Computed properties of KLaHfSnO6 (P4mm)

This crystal was built from KLaZr2O6 (Cm; itself made from BaTiO3 by substitution) by replacing Zr by Sn, then making a 1 + 1 superlattice of Sn and Hf (001) planes (on the ordered crystal's own axes).

Method
VASP relaxed the cell in PBEsol, with PBE PAW potentials (O, K_sv, Sn_d, La, Hf_pv), a 520 eV cutoff, Gaussian smearing of 0.02 eV. That geometry also served for the hybrid HSE06@PBE (GPAW). A copy was also relaxed with the machine-learned potential MACE-MPA-0+D3(BJ).

Computing times, on virtual CPUs of a shared server
Method | k-points | One run
PBEsol (VASP) | 6×6×3 | not given
HSE06@PBE (GPAW) | 4×4×2 | 5.6 min on 6 CPUs
MACE-MPA-0+D3(BJ) | n/a | under 1 s on 1 CPU
One run is the wall time to compute the 10-atom cell from scratch, at fixed geometry with those k-points, plus any analysis of its bands, orbitals and charges, which differs between methods.

A machine-learned potential finds that this structure, once disturbed, distorts and gains at least 19 meV per atom.

Properties
Band gap (eV): PBEsol gives 2.93, HSE06@PBE gives 4.65
Formation energy (eV/atom): PBEsol gives −2.830, MACE-MPA-0+D3(BJ) gives −2.970
Volume per atom (Å³): PBEsol gives 13.48, MACE-MPA-0+D3(BJ) gives 13.65
Bulk modulus (GPa): MACE-MPA-0+D3(BJ) gives 166

In PBEsol the gap is indirect; the valence edge is mainly O p. mBJ in the program VASP has no result, as it failed a test of convergence.

Stability
At 0 K, MACE-MPA-0+D3(BJ) finds it unstable, with imaginary vibration in a supercell of 40 atoms (down to 150i cm⁻¹).

Structure
Tetragonal, P4mm (No. 99), with a = 4.064 Å, c = 8.164 Å
O 2c (0, 1/2, 0.214), 1a (0, 0, 0.496), 2c (0, 1/2, 0.780), 1a (0, 0, 0.995)
K 1b (1/2, 1/2, 0.502)
Hf 1a (0, 0, 0.249)
Sn 1a (0, 0, 0.743)
La 1b (1/2, 1/2, 0.997)